Relaxed structures: LaLuO3

In LaLuO3, every La atom was replaced by Y, In, Gd or Bi. Each began in the structure of LaLuO3, and the atoms and the lattice relaxed within its symmetry.

InLuO3 (P3m1), unstable to distortion according to a learned potential, relaxed in PBE (VASP):
{"group": "P3m1", "cell": {"a": 3.513, "c": 5.977}, "sites": [["In", "1b", "1/3", "2/3", 0.7589], ["Lu", "1a", 0, 0, 0.2445], ["O", "1a", 0, 0, 0.6478], ["O", "1b", "1/3", "2/3", 0.3467], ["O", "1c", "2/3", "1/3", 0.0021]]}

GdLuO3 (P3m1), spin-polarized, relaxed in PBE (VASP):
{"group": "P3m1", "cell": {"a": 3.656, "c": 5.871}, "sites": [["Gd", "1b", "1/3", "2/3", 0.7611], ["Lu", "1a", 0, 0, 0.2595], ["O", "1a", 0, 0, 0.6352], ["O", "1b", "1/3", "2/3", 0.3422], ["O", "1c", "2/3", "1/3", 0.0021]]}

GdLuO3 (P3m1), held on the lattice of LaLuO3, spin-polarized, relaxed in PBE (VASP):
{"group": "P3m1", "cell": {"a": 3.764, "c": 5.996}, "sites": [["Gd", "1b", "1/3", "2/3", 0.7603], ["Lu", "1a", 0, 0, 0.2675], ["O", "1a", 0, 0, 0.635], ["O", "1b", "1/3", "2/3", 0.3412], ["O", "1c", "2/3", "1/3", 0.9961]]}
